Relaxed structures: SnSSe

Sheets with different numbers of (100) layers were taken from layered SnSSe, stacked as in the bulk. Indices refer to the conventional cell of the ordered crystal (C2/m). On the hexagonal axes of the simpler crystal in which S and Se aren't told apart, (100) is of the type {0001}. Each sheet stands free in vacuum, and its atoms and in-plane lattice relaxed.

A sheet of SnSSe (C2/m), 2 layers, relaxed in PBE+D3(BJ) (GPAW):
12
Lattice="6.4712 0 0 0 3.7457 0 0 0 22.2035" pbc="T T F"
Se 5.391 1.873 6.486
S 2.162 0 6.673
Sn 0.003 0 8.106
Sn 3.24 1.873 8.132
S 4.336 0 9.575
Se 1.068 1.873 9.74
Se 2.255 0 12.463
S 5.458 1.873 12.628
Sn 0.082 0 14.071
Sn 3.32 1.873 14.098
S 1.161 1.873 15.53
Se 4.403 0 15.717
